Relaxed structures from a DFT study of C on O's site in ZrO2 (P21/c)

They can include metastable forms and reference structures, such as a clean host or a free molecule. Learned potentials proposed many of the starting structures, and made any amorphous part.

A periodic cell (CO47Zr24), relaxed in r2SCAN:
72
Lattice="6.0144 -5.2253 -5.2696 6.0144 5.2253 -5.2696 3.4302 0 10.5104" pbc="T T T"
O 8.59 0.952 -7.112
Zr 10.323 -0.193 -6.777
Zr 7.337 -2.803 -6.382
Zr 7.351 2.41 -6.383
O 9.043 -1.703 -6.093
O 10.771 1.374 -5.356
O 6.233 -1.254 -5.181
O 11.331 -1.345 -5.198
O 6.216 3.971 -5.191
O 8.03 -3.471 -4.408
O 8.027 1.819 -4.412
Zr 9.789 -2.406 -4.167
Zr 9.784 2.863 -4.106
Zr 12.098 0.164 -3.926
Zr 6.894 0.232 -3.755
O 8.628 -0.847 -3.5
O 5.459 -3.87 -2.763
O 10.464 1.332 -2.784
O 5.312 1.366 -2.759
O 10.967 -1.353 -2.577
O 5.763 -1.302 -2.572
O 5.858 3.899 -2.535
O 12.872 0.977 -2.015
O 7.616 0.81 -1.833
O 2.504 0.911 -1.826
Zr 9.406 -0.204 -1.59
Zr 14.514 -0.203 -1.619
Zr 4.209 -0.193 -1.533
Zr 6.372 -2.731 -1.11
Zr 6.489 2.371 -1.124
O 8.236 -1.738 -0.879
O 8.31 3.275 -0.909
O 2.996 -1.642 -0.736
C 7.401 -4.587 -0.565
O 4.872 1.255 -0.11
O 10.104 1.253 -0.147
O 5.362 -1.259 0.115
O 10.579 -1.248 0.08
O 7.413 -3.596 0.589
O 12.447 1.698 0.718
O 7.219 1.701 0.792
Zr 9.057 -2.319 1.05
Zr 8.966 2.783 1.064
Zr 0.821 0.167 1.423
Zr 6.004 0.215 1.532
Zr 11.253 0.246 1.502
O 7.747 -0.937 1.793
O 12.966 -0.863 1.825
O 7.76 4.263 1.793
O 2.557 -0.736 1.945
O 9.635 -3.845 2.462
O 4.433 1.331 2.535
O 9.656 1.334 2.474
O 4.964 -1.366 2.72
O 10.131 -1.313 2.709
O 10.099 3.893 2.725
O 6.826 0.911 3.392
Zr 8.532 -0.212 3.691
Zr 3.313 -0.2 3.867
Zr 5.618 -2.85 4.079
Zr 5.625 2.404 4.111
O 7.322 -1.684 4.439
O 7.313 3.55 4.443
O 9.171 -3.947 5.075
O 4.096 1.314 5.149
O 9.194 1.284 5.095
O 4.506 -1.245 5.374
O 6.403 1.725 6.041
Zr 8.098 -2.364 6.311
Zr 8.087 2.836 6.339
Zr 5.179 0.232 6.771
O 6.863 -0.916 7.088

A periodic cell (CO47Zr24, charge +5, atomic moments summing to 0.7 μB), relaxed in r2SCAN:
72
Lattice="6.0144 -5.2253 -5.2696 6.0144 5.2253 -5.2696 3.4302 0 10.5104" pbc="T T T"
O 8.538 0.862 -7.069
Zr 10.221 -0.275 -6.772
Zr 7.336 2.355 -6.355
Zr 7.32 -2.768 -6.334
O 9.091 -1.775 -5.928
O 10.784 1.237 -5.279
O 11.539 -1.245 -5.214
O 6.192 3.897 -5.162
O 6.262 -1.27 -5.11
O 8.046 1.707 -4.336
Zr 10.151 -2.464 -4.242
Zr 9.709 2.859 -4.074
O 7.951 -3.283 -4.016
Zr 6.774 0.23 -3.713
Zr 12.12 0.228 -3.746
O 8.447 -1.161 -3.286
C 8.28 -2.477 -2.987
O 5.325 1.329 -2.713
O 10.484 1.328 -2.702
O 5.478 -3.974 -2.616
O 10.983 -1.313 -2.577
O 5.767 -1.359 -2.47
O 5.835 3.856 -2.544
O 12.887 0.95 -1.911
O 7.684 0.727 -1.752
O 8.1 -2.863 -1.745
O 2.486 0.884 -1.667
Zr 4.185 -0.202 -1.481
Zr 14.539 -0.242 -1.537
Zr 9.532 -0.06 -1.545
Zr 6.588 2.38 -1.123
Zr 6.135 -2.79 -0.976
O 8.263 3.543 -0.839
O 3.024 -1.745 -0.703
O 4.993 1.251 -0.11
O 10.129 1.277 -0.093
O 10.279 -1.319 0.026
O 5.332 -1.281 0.172
O 7.276 -3.512 0.603
O 12.476 1.645 0.808
O 7.268 1.756 0.81
Zr 8.993 2.832 1.129
Zr 9.01 -2.535 1.194
Zr 0.762 0.031 1.482
Zr 6.148 0.195 1.546
Zr 11.2 0.195 1.541
O 7.805 -0.969 1.752
O 7.809 4.358 1.817
O 12.888 -0.949 1.881
O 2.578 -0.71 1.941
O 4.561 1.293 2.533
O 9.644 1.309 2.512
O 9.647 -3.899 2.565
O 4.966 -1.372 2.781
O 10.137 -1.384 2.754
O 10.107 3.855 2.771
O 6.842 0.86 3.446
Zr 8.55 -0.22 3.734
Zr 3.574 -0.255 3.796
Zr 5.708 -2.828 4.204
Zr 5.618 2.377 4.162
O 7.394 -1.735 4.507
O 7.258 3.542 4.489
O 9.281 -3.982 5.182
O 4.038 1.223 5.191
O 9.17 1.252 5.15
O 4.592 -1.289 5.406
O 6.325 1.717 6.087
Zr 8.111 -2.418 6.39
Zr 8.03 2.78 6.363
Zr 5.205 0.17 6.847
O 6.906 -0.908 7.142

A periodic cell (CO95Zr48, charge -2), relaxed in r2SCAN:
144
Lattice="-4.2916 10.4506 -5.2504 -4.2916 -10.4506 -5.2504 -6.8758 0 10.5295" pbc="T T T"
Zr -7.625 0.249 -8.87
O -8.809 -1.404 -7.789
O -6.95 -4.404 -7.04
C -7.077 0.721 -6.892
Zr -10.284 -0.183 -6.781
Zr -8.089 -2.826 -6.357
Zr -8.12 2.369 -6.342
O -6.285 -1.899 -6.116
O -6.369 3.52 -6.037
O -4.544 -9.155 -5.379
O -4.517 -3.972 -5.357
O -4.532 6.494 -5.364
O -9.75 1.29 -5.318
O -4.503 1.298 -5.331
O -9.182 -1.265 -5.148
O -7.376 -3.458 -4.4
O -7.373 6.993 -4.427
O -7.458 1.912 -4.262
Zr -5.622 -7.614 -4.153
Zr -10.762 -2.371 -4.155
Zr -5.616 -2.393 -4.162
Zr -5.617 8.069 -4.154
Zr -5.642 2.844 -4.145
Zr -8.516 0.252 -3.758
Zr -8.543 -5 -3.72
Zr -3.387 -5.007 -3.726
Zr -3.385 0.225 -3.727
Zr -3.384 5.447 -3.73
Zr -8.542 5.464 -3.718
O -6.775 -0.819 -3.494
O -6.818 -6.082 -3.446
O -11.948 -0.85 -3.441
O -6.782 4.428 -3.444
O -5.122 -9.072 -2.769
O -10.119 -3.871 -2.732
O -4.963 -3.87 -2.74
O -4.968 1.347 -2.73
O -10.119 1.356 -2.712
O -4.958 6.556 -2.741
O -4.482 -6.542 -2.531
O -9.62 -1.336 -2.525
O -4.481 -1.336 -2.504
O -9.634 3.893 -2.481
O -4.486 3.873 -2.517
O -7.798 -4.36 -1.79
O -2.633 -4.34 -1.806
O -7.812 0.832 -1.771
O -12.935 0.867 -1.784
O -2.639 0.872 -1.799
O -7.795 6.103 -1.776
Zr -6.05 -5.439 -1.519
Zr -11.193 -0.213 -1.517
Zr -6.056 -0.206 -1.523
Zr -6.05 5.022 -1.524
Zr -8.969 -2.821 -1.104
Zr -3.819 -2.817 -1.103
Zr -8.969 2.391 -1.092
Zr -3.823 2.396 -1.102
Zr -8.955 7.641 -1.082
O -7.244 -6.961 -0.815
O -12.363 -1.762 -0.826
O -7.223 -1.755 -0.838
O -2.096 -1.724 -0.824
O -7.231 3.476 -0.828
O -2.087 3.481 -0.837
O -7.226 8.726 -0.812
O -10.536 -3.953 -0.102
O -5.401 -3.92 -0.119
O -10.547 1.272 -0.09
O -5.41 1.276 -0.112
O -10.538 6.505 -0.093
O -5.391 6.502 -0.11
O -10.059 -6.481 0.129
O -10.043 -1.258 0.1
O -4.915 -1.248 0.121
O -10.06 3.966 0.141
O -4.916 3.968 0.115
O -4.974 -6.417 0.153
O -8.221 -3.464 0.832
O -13.361 1.775 0.824
O -8.223 1.759 0.838
O -3.102 1.772 0.822
O -8.215 6.988 0.845
O -8.236 -8.674 0.85
O -13.373 -3.463 0.862
Zr -6.476 -7.605 1.123
Zr -11.614 -2.384 1.122
Zr -6.481 -2.383 1.104
Zr -11.639 2.834 1.13
Zr -6.487 2.835 1.107
Zr -9.398 -4.996 1.545
Zr -9.41 0.214 1.548
Zr -4.237 0.227 1.539
Zr -9.403 5.458 1.549
O -7.669 -6.073 1.828
O -2.525 -0.862 1.804
O -12.746 -0.836 1.766
O -7.647 -0.844 1.801
O -12.81 4.371 1.832
O -7.663 4.372 1.81
O -10.987 -3.893 2.535
O -5.824 -3.864 2.522
O -10.954 1.358 2.54
O -5.826 1.356 2.52
O -10.969 6.591 2.538
O -10.413 -1.382 2.713
O -5.344 3.886 2.748
O -10.485 -6.569 2.757
O -5.34 -1.338 2.752
O -10.489 3.891 2.769
O -10.481 9.121 2.761
O -8.65 -4.339 3.466
O -8.639 0.873 3.465
O -3.51 0.856 3.472
O -8.655 6.089 3.476
Zr -6.912 -0.211 3.739
Zr -6.916 5.013 3.741
Zr -12.064 -5.446 3.751
Zr -6.916 -5.432 3.751
Zr -12.126 -0.18 3.755
Zr -12.069 5.006 3.764
Zr -9.833 -8.062 4.181
Zr -9.845 -2.81 4.169
Zr -9.835 2.394 4.182
Zr -4.667 2.394 4.159
Zr -9.833 7.643 4.185
O -8.09 -6.956 4.447
O -8.087 -1.739 4.447
O -8.087 3.481 4.444
O -6.25 1.273 5.149
O -10.916 -6.487 5.378
O -10.9 -1.269 5.416
O -5.766 -1.257 5.383
O -10.9 3.97 5.395
O -10.936 9.167 5.374
O -9.072 -3.472 6.1
O -9.053 1.741 6.098
Zr -7.35 -2.382 6.377
Zr -7.334 2.837 6.371
Zr -5.102 0.231 6.791
O -8.516 -0.856 7.086
O -8.516 4.362 7.07
O -6.675 1.35 7.78
Zr -7.761 -0.205 9.025

A periodic cell (CO95Zr48), relaxed in r2SCAN:
144
Lattice="-4.2916 10.4506 -5.2504 -4.2916 -10.4506 -5.2504 -6.8758 0 10.5295" pbc="T T T"
Zr -7.738 0.155 -9.062
O -9.123 1.338 -7.98
O -8.731 -1.346 -7.765
O -6.958 -4.432 -7.036
Zr -10.299 -0.215 -6.745
Zr -8.094 -2.86 -6.348
Zr -8.206 2.474 -6.331
O -6.27 -1.956 -6.138
O -6.359 3.489 -6.098
C -7.162 0.63 -5.779
O -4.543 -9.2 -5.384
O -4.508 -3.993 -5.355
O -4.518 6.5 -5.369
O -9.807 1.326 -5.323
O -4.461 1.304 -5.334
O -9.263 -1.357 -5.153
O -7.175 1.634 -4.622
O -7.376 -3.505 -4.424
O -7.358 6.948 -4.424
Zr -5.623 -7.611 -4.154
Zr -5.526 2.887 -4.16
Zr -10.8 -2.414 -4.133
Zr -5.623 -2.442 -4.15
Zr -5.641 8.032 -4.143
Zr -8.48 0.145 -3.867
Zr -8.566 -5.021 -3.721
Zr -3.381 -5.01 -3.73
Zr -3.375 0.227 -3.716
Zr -8.554 5.439 -3.705
Zr -3.359 5.46 -3.718
O -6.835 -6.11 -3.438
O -6.813 -0.967 -3.408
O -11.983 -0.897 -3.406
O -6.836 4.28 -3.436
O -10.134 -3.894 -2.72
O -4.968 -3.884 -2.731
O -10.117 1.327 -2.719
O -4.949 1.364 -2.743
O -4.966 6.564 -2.737
O -4.52 -6.538 -2.541
O -9.631 -1.357 -2.518
O -4.472 -1.338 -2.499
O -9.639 3.874 -2.482
O -4.466 3.89 -2.512
O -7.721 0.946 -1.931
O -2.638 -4.351 -1.81
O -7.802 -4.338 -1.803
O -12.946 0.862 -1.764
O -2.634 0.864 -1.801
O -7.779 6.092 -1.81
Zr -6.091 -5.43 -1.516
Zr -11.188 -0.211 -1.52
Zr -6.066 -0.22 -1.534
Zr -6.061 4.986 -1.511
Zr -8.988 -2.819 -1.085
Zr -3.83 -2.83 -1.1
Zr -8.962 2.357 -1.111
Zr -3.82 2.385 -1.089
Zr -8.969 7.616 -1.089
O -7.25 -6.951 -0.79
O -2.089 -1.754 -0.812
O -7.264 -1.704 -0.782
O -7.253 3.492 -0.788
O -2.074 3.464 -0.815
O -7.259 8.726 -0.811
O -12.417 -1.695 -0.733
O -5.402 -3.96 -0.104
O -10.569 -3.928 -0.079
O -10.552 1.265 -0.081
O -5.381 1.255 -0.105
O -10.554 6.487 -0.098
O -5.408 6.452 -0.104
O -10.054 -6.477 0.133
O -4.923 -6.493 0.148
O -10.073 -1.261 0.131
O -4.907 -1.279 0.129
O -10.071 3.943 0.14
O -4.912 3.928 0.121
O -8.218 -3.487 0.829
O -8.201 1.69 0.797
O -3.043 1.724 0.823
O -8.228 6.942 0.822
O -8.251 -8.699 0.858
O -13.39 -3.424 0.893
O -13.418 1.748 0.935
Zr -6.492 -2.388 1.117
Zr -11.642 2.811 1.143
Zr -6.496 2.814 1.115
Zr -6.504 -7.64 1.153
Zr -11.653 -2.344 1.174
Zr -9.407 -4.994 1.547
Zr -4.234 0.209 1.539
Zr -9.407 5.421 1.538
Zr -9.422 0.206 1.565
O -7.682 -6.088 1.845
O -7.677 -0.881 1.84
O -2.478 -0.863 1.823
O -7.678 4.333 1.839
O -12.807 4.372 1.816
O -12.871 -0.761 1.964
O -10.995 -3.886 2.541
O -5.826 -3.886 2.529
O -5.808 1.332 2.524
O -10.967 6.562 2.527
O -11.006 1.332 2.575
O -10.487 -6.583 2.769
O -10.475 -1.368 2.751
O -5.337 -1.348 2.752
O -10.492 3.872 2.764
O -5.346 3.871 2.756
O -10.495 9.092 2.764
O -3.461 0.883 3.448
O -8.661 -4.356 3.478
O -8.634 0.881 3.454
O -8.645 6.099 3.477
Zr -6.91 -0.226 3.745
Zr -12.071 5.016 3.741
Zr -12.06 -5.455 3.754
Zr -6.928 -5.457 3.758
Zr -6.906 5.01 3.756
Zr -12.123 -0.203 3.905
Zr -9.834 -8.062 4.181
Zr -9.84 -2.828 4.167
Zr -9.805 2.392 4.168
Zr -4.667 2.387 4.164
Zr -9.815 7.615 4.17
O -8.105 -6.994 4.47
O -8.102 -1.741 4.455
O -8.084 3.485 4.457
O -6.252 1.266 5.15
O -10.921 -6.513 5.39
O -10.936 -1.251 5.408
O -5.773 -1.273 5.383
O -10.896 3.979 5.391
O -10.941 9.176 5.371
O -9.088 -3.467 6.104
O -9.05 1.746 6.106
Zr -7.344 -2.406 6.368
Zr -7.326 2.83 6.374
Zr -5.117 0.21 6.802
O -8.523 -0.871 7.079
O -8.508 4.368 7.069
O -6.682 1.335 7.785
Zr -7.791 -0.232 8.983

A periodic cell (CO95Zr48, charge +2), relaxed in r2SCAN:
144
Lattice="-4.2916 10.4506 -5.2504 -4.2916 -10.4506 -5.2504 -6.8758 0 10.5295" pbc="T T T"
Zr -7.783 0.131 -8.95
O -8.765 -1.317 -7.743
C -6.438 1.63 -7.318
O -6.957 -4.355 -7.061
Zr -10.419 -0.253 -6.743
O -6.259 2.911 -6.575
Zr -8.341 2.396 -6.361
Zr -8.114 -2.827 -6.33
O -6.424 -1.642 -6.057
O -4.549 -3.957 -5.369
O -4.535 6.488 -5.376
O -4.358 -9.161 -5.326
O -9.773 1.233 -5.323
O -4.488 1.232 -5.334
O -9.227 -1.284 -5.12
O -7.372 1.68 -4.55
O -7.353 -3.481 -4.445
O -7.39 6.978 -4.422
Zr -5.634 -7.601 -4.156
Zr -5.629 2.716 -4.16
Zr -5.665 8.026 -4.158
Zr -10.795 -2.395 -4.122
Zr -5.624 -2.379 -4.147
Zr -8.558 -5.001 -3.734
Zr -3.379 -5.018 -3.736
Zr -8.561 0.199 -3.706
Zr -3.369 0.197 -3.717
Zr -8.553 5.428 -3.72
Zr -3.43 5.43 -3.746
O -6.804 4.309 -3.565
O -6.822 -6.089 -3.456
O -11.975 -0.855 -3.408
O -6.825 -0.885 -3.417
O -4.991 -9.144 -2.701
O -10.127 -3.875 -2.726
O -4.952 -3.87 -2.734
O -10.129 1.344 -2.707
O -4.964 1.34 -2.739
O -4.98 6.576 -2.746
O -4.53 -6.567 -2.531
O -9.649 -1.337 -2.488
O -4.484 -1.339 -2.503
O -9.662 3.876 -2.495
O -4.486 3.863 -2.532
O -7.806 -4.339 -1.807
O -7.776 0.894 -1.83
O -2.622 0.863 -1.791
O -7.788 6.067 -1.818
O -2.699 -4.519 -1.711
O -12.996 0.869 -1.689
Zr -6.095 -5.414 -1.526
Zr -11.227 -0.196 -1.486
Zr -6.066 -0.234 -1.508
Zr -6.051 4.994 -1.545
Zr -8.988 -2.814 -1.079
Zr -3.834 -2.844 -1.101
Zr -8.971 2.394 -1.095
Zr -3.815 2.394 -1.099
Zr -8.992 7.586 -1.093
O -2.074 -1.791 -0.861
O -7.24 -6.971 -0.799
O -12.408 -1.729 -0.768
O -7.257 -1.731 -0.786
O -7.229 3.48 -0.838
O -2.058 3.467 -0.826
O -7.261 8.674 -0.802
O -12.43 3.383 -0.693
O -5.411 -3.962 -0.103
O -10.57 -3.929 -0.089
O -10.567 1.289 -0.078
O -5.377 1.262 -0.111
O -10.565 6.483 -0.08
O -5.404 6.479 -0.114
O -10.069 -6.47 0.12
O -4.934 -6.485 0.127
O -10.079 -1.254 0.135
O -4.906 -1.285 0.117
O -10.05 3.965 0.125
O -4.9 3.95 0.104
O -8.223 -3.492 0.843
O -8.199 1.736 0.809
O -3.036 1.724 0.818
O -8.23 6.969 0.835
O -8.255 -8.694 0.87
O -13.406 -3.454 0.874
Zr -6.53 -7.62 1.146
Zr -11.661 -2.377 1.132
Zr -6.477 -2.41 1.124
Zr -6.476 2.831 1.101
Zr -11.546 2.855 1.195
Zr -9.418 -4.981 1.54
Zr -9.351 0.208 1.533
Zr -4.257 0.213 1.525
Zr -9.38 5.447 1.539
O -13.397 1.875 1.749
O -12.719 4.497 1.747
O -7.64 -0.885 1.837
O -2.512 -0.875 1.809
O -7.658 4.36 1.811
O -7.727 -6.129 1.884
O -12.869 -0.796 1.864
O -10.991 -3.869 2.534
O -5.855 -3.913 2.544
O -5.821 1.343 2.516
O -10.822 1.353 2.523
O -10.992 6.552 2.562
O -10.534 -6.555 2.728
O -5.338 3.883 2.743
O -5.319 -1.369 2.751
O -10.497 -1.342 2.754
O -10.453 3.88 2.752
O -10.497 9.096 2.773
O -8.69 -4.397 3.513
O -8.605 0.853 3.49
O -3.524 0.86 3.464
O -8.651 6.103 3.467
Zr -12.106 -5.405 3.74
Zr -12.006 -0.207 3.747
Zr -12.045 5.042 3.683
Zr -6.907 5.021 3.737
Zr -6.952 -5.469 3.776
Zr -6.891 -0.231 3.754
Zr -9.892 -7.97 4.068
Zr -9.836 -2.825 4.19
Zr -9.802 2.371 4.172
Zr -4.695 2.402 4.164
Zr -9.826 7.616 4.186
O -8.109 3.498 4.444
O -8.089 -1.767 4.457
O -6.258 1.273 5.156
O -11.086 3.943 5.339
O -10.901 -6.492 5.378
O -10.907 -1.287 5.408
O -5.768 -1.271 5.391
O -10.968 9.188 5.398
O -9.089 1.761 6.105
O -9.126 -3.428 6.154
Zr -7.367 2.844 6.346
Zr -7.35 -2.399 6.374
Zr -5.125 0.21 6.806
O -8.496 -0.842 7.081
O -8.562 4.375 7.059
O -6.706 1.358 7.776
Zr -7.773 -0.223 8.998

A periodic cell (CO95Zr48, charge +4), relaxed in r2SCAN:
144
Lattice="-4.2916 10.4506 -5.2504 -4.2916 -10.4506 -5.2504 -6.8758 0 10.5295" pbc="T T T"
Zr -7.795 0.046 -8.978
O -9.191 1.296 -7.893
O -8.768 -1.341 -7.767
C -6.487 1.869 -7.562
O -6.956 -4.339 -7.073
O -6.24 2.933 -6.853
Zr -10.43 -0.257 -6.758
Zr -8.124 -2.833 -6.332
Zr -8.46 2.435 -6.236
O -6.433 -1.612 -6.063
O -4.55 -3.954 -5.364
O -4.518 6.499 -5.387
O -4.335 -9.165 -5.3
O -9.809 1.245 -5.297
O -4.553 1.236 -5.349
O -4.297 3.935 -5.219
O -9.218 -1.261 -5.136
O -7.333 1.693 -4.656
O -7.351 -3.471 -4.45
O -7.391 6.965 -4.429
Zr -5.682 8.009 -4.17
Zr -5.625 -7.593 -4.141
Zr -10.786 -2.37 -4.122
Zr -5.629 -2.388 -4.135
Zr -5.602 2.733 -4.078
Zr -8.564 -4.992 -3.731
Zr -3.367 -5.011 -3.744
Zr -8.55 0.199 -3.699
Zr -3.367 0.207 -3.708
Zr -8.562 5.444 -3.695
Zr -3.426 5.446 -3.747
O -6.813 -6.074 -3.454
O -6.834 4.281 -3.541
O -6.817 -0.872 -3.422
O -11.975 -0.836 -3.405
O -4.987 6.567 -2.752
O -10.125 -3.852 -2.724
O -4.95 -3.868 -2.728
O -4.946 1.346 -2.713
O -10.117 1.357 -2.701
O -4.52 -6.578 -2.501
O -9.636 -1.306 -2.495
O -4.482 -1.336 -2.509
O -9.674 3.893 -2.498
O -4.482 3.872 -2.524
O -7.733 0.944 -1.876
O -7.813 -4.324 -1.807
O -2.621 0.872 -1.786
O -7.793 6.084 -1.82
O -2.693 -4.544 -1.712
O -12.995 0.886 -1.686
Zr -6.116 -5.392 -1.532
Zr -11.23 -0.173 -1.491
Zr -6.052 -0.229 -1.503
Zr -6.053 5.009 -1.533
Zr -8.993 -2.793 -1.079
Zr -3.839 -2.845 -1.101
Zr -8.949 2.411 -1.113
Zr -3.8 2.404 -1.072
Zr -9.001 7.618 -1.095
O -2.076 -1.798 -0.872
O -7.23 -6.978 -0.793
O -12.413 -1.698 -0.757
O -7.262 -1.707 -0.789
O -7.222 3.493 -0.83
O -2.045 3.477 -0.804
O -7.257 8.684 -0.81
O -12.4 3.399 -0.726
O -5.414 -3.97 -0.094
O -10.579 -3.907 -0.088
O -10.562 1.322 -0.07
O -5.367 1.268 -0.098
O -10.565 6.511 -0.079
O -5.403 6.494 -0.113
O -10.083 -6.456 0.119
O -4.947 -6.507 0.14
O -4.903 -1.287 0.115
O -10.085 -1.228 0.142
O -10.006 4.007 0.103
O -4.897 3.961 0.11
O -8.236 -3.469 0.841
O -3.015 1.725 0.833
O -8.211 1.751 0.808
O -8.22 7.003 0.827
O -8.29 -8.672 0.885
O -13.406 -3.435 0.873
Zr -11.66 -2.376 1.123
Zr -6.493 -2.391 1.12
Zr -6.474 2.841 1.107
Zr -11.45 2.936 1.122
Zr -6.591 -7.607 1.185
Zr -9.437 -4.963 1.533
Zr -9.369 0.235 1.54
Zr -4.262 0.218 1.528
Zr -9.341 5.487 1.535
O -13.39 1.949 1.661
O -12.667 4.56 1.669
O -7.667 -0.861 1.832
O -2.506 -0.869 1.802
O -7.644 4.378 1.811
O -7.736 -6.088 1.874
O -12.857 -0.754 1.885
O -10.997 -3.856 2.535
O -5.857 -3.889 2.546
O -5.827 1.355 2.522
O -10.948 1.371 2.552
O -10.969 6.59 2.552
O -10.541 -6.54 2.728
O -5.338 -1.344 2.745
O -10.426 3.905 2.737
O -5.333 3.896 2.747
O -10.511 -1.336 2.775
O -10.501 9.118 2.77
O -8.695 -4.388 3.514
O -8.657 0.872 3.479
O -3.518 0.872 3.464
O -8.638 6.128 3.461
Zr -12.007 5.119 3.633
Zr -12.108 -5.397 3.741
Zr -6.908 -0.207 3.748
Zr -6.905 5.031 3.739
Zr -6.948 -5.428 3.764
Zr -11.962 -0.264 3.79
Zr -9.887 -7.955 4.063
Zr -9.824 -2.835 4.194
Zr -9.821 2.396 4.178
Zr -4.704 2.412 4.163
Zr -9.81 7.638 4.176
O -8.132 3.519 4.45
O -8.097 -1.748 4.455
O -6.282 1.289 5.156
O -10.885 -6.497 5.394
O -10.918 -1.277 5.391
O -5.774 -1.25 5.382
O -10.974 9.173 5.383
O -9.135 1.791 6.105
O -9.14 -3.392 6.166
Zr -7.375 2.854 6.347
Zr -7.354 -2.373 6.365
Zr -5.142 0.215 6.811
O -8.497 -0.811 7.075
O -8.577 4.378 7.065
O -6.716 1.375 7.786
Zr -7.781 -0.209 8.996

A periodic cell (CO95Zr48, charge -1, atomic moments summing to 0.6 μB), relaxed in r2SCAN:
144
Lattice="-4.2916 10.4506 -5.2504 -4.2916 -10.4506 -5.2504 -6.8758 0 10.5295" pbc="T T T"
Zr -7.63 0.237 -8.946
O -8.77 -1.352 -7.767
O -6.944 -4.391 -7.045
Zr -10.317 -0.195 -6.777
C -7.047 0.71 -6.848
Zr -8.091 -2.825 -6.354
Zr -8.17 2.417 -6.329
O -6.295 -1.86 -6.115
O -6.367 3.442 -6.083
O -4.527 -9.17 -5.368
O -4.518 -3.972 -5.359
O -4.534 6.488 -5.365
O -9.736 1.282 -5.331
O -4.505 1.274 -5.34
O -9.188 -1.262 -5.143
O -7.367 -3.461 -4.41
O -7.368 6.997 -4.422
O -7.473 1.921 -4.251
Zr -5.631 -7.613 -4.151
Zr -5.615 -2.396 -4.154
Zr -5.615 8.069 -4.151
Zr -10.766 -2.378 -4.148
Zr -5.649 2.83 -4.142
Zr -8.546 -5 -3.724
Zr -3.385 -5.01 -3.724
Zr -8.514 0.247 -3.745
Zr -3.381 0.223 -3.72
Zr -3.388 5.442 -3.73
Zr -8.538 5.464 -3.718
O -6.776 -0.827 -3.484
O -6.769 4.434 -3.466
O -6.818 -6.084 -3.445
O -11.95 -0.855 -3.435
O -5.069 -9.081 -2.756
O -10.119 -3.873 -2.733
O -4.961 -3.872 -2.739
O -4.967 1.347 -2.733
O -10.119 1.35 -2.715
O -4.954 6.578 -2.737
O -4.492 -6.544 -2.525
O -9.622 -1.338 -2.519
O -4.476 -1.34 -2.505
O -9.629 3.889 -2.488
O -4.485 3.876 -2.515
O -7.799 -4.355 -1.797
O -2.641 -4.367 -1.791
O -7.811 0.828 -1.765
O -12.942 0.864 -1.77
O -2.634 0.869 -1.799
O -7.793 6.1 -1.783
Zr -6.064 -5.43 -1.519
Zr -11.197 -0.216 -1.512
Zr -6.054 -0.213 -1.52
Zr -6.05 5.02 -1.525
Zr -8.971 -2.822 -1.101
Zr -3.816 -2.824 -1.099
Zr -8.965 2.389 -1.094
Zr -3.823 2.395 -1.101
Zr -8.962 7.633 -1.082
O -7.242 -6.964 -0.812
O -12.368 -1.764 -0.822
O -7.223 -1.757 -0.831
O -2.085 -1.736 -0.825
O -7.228 3.475 -0.832
O -2.085 3.476 -0.832
O -7.23 8.719 -0.812
O -10.535 -3.958 -0.104
O -5.397 -3.931 -0.114
O -10.545 1.271 -0.088
O -5.403 1.271 -0.111
O -10.539 6.498 -0.091
O -5.389 6.5 -0.111
O -10.059 -6.488 0.131
O -4.963 -6.436 0.146
O -10.047 -1.261 0.105
O -4.911 -1.257 0.12
O -10.054 3.962 0.138
O -4.912 3.965 0.114
O -8.233 -8.687 0.848
O -8.219 -3.474 0.832
O -8.22 1.755 0.837
O -3.089 1.759 0.822
O -8.215 6.98 0.841
O -13.371 -3.478 0.853
O -13.369 1.776 0.873
Zr -6.487 -7.61 1.127
Zr -11.619 -2.397 1.117
Zr -6.481 -2.389 1.108
Zr -11.624 2.837 1.133
Zr -6.483 2.834 1.105
Zr -9.398 -5.002 1.543
Zr -9.399 0.213 1.541
Zr -4.245 0.223 1.535
Zr -9.398 5.453 1.546
O -7.669 -6.085 1.832
O -12.755 -0.851 1.776
O -7.649 -0.852 1.805
O -2.515 -0.863 1.808
O -12.807 4.37 1.829
O -7.661 4.364 1.812
O -10.981 -3.9 2.535
O -5.824 -3.871 2.526
O -10.967 1.342 2.546
O -5.827 1.352 2.521
O -10.973 6.574 2.541
O -10.419 -1.392 2.72
O -5.342 3.884 2.748
O -10.486 -6.575 2.763
O -5.338 -1.341 2.753
O -10.487 3.88 2.766
O -10.485 9.11 2.764
O -8.645 -4.357 3.468
O -8.646 0.864 3.466
O -3.509 0.861 3.464
O -8.653 6.086 3.471
Zr -6.911 -0.216 3.743
Zr -6.912 5.009 3.741
Zr -12.068 -5.447 3.75
Zr -6.908 -5.44 3.751
Zr -12.035 -0.233 3.769
Zr -12.072 4.995 3.762
Zr -9.829 -8.054 4.182
Zr -9.826 -2.835 4.171
Zr -9.829 2.392 4.183
Zr -4.674 2.395 4.161
Zr -9.831 7.627 4.181
O -8.084 -1.748 4.45
O -8.089 3.48 4.448
O -8.087 -6.968 4.456
O -6.252 1.27 5.153
O -10.918 -6.493 5.385
O -10.893 -1.279 5.409
O -5.765 -1.261 5.386
O -10.92 3.96 5.389
O -10.927 9.17 5.386
O -9.071 -3.479 6.105
O -9.06 1.742 6.1
Zr -7.343 -2.389 6.378
Zr -7.336 2.834 6.374
Zr -5.105 0.224 6.796
O -8.517 -0.861 7.085
O -8.523 4.356 7.073
O -6.677 1.347 7.786
Zr -7.764 -0.214 9.016
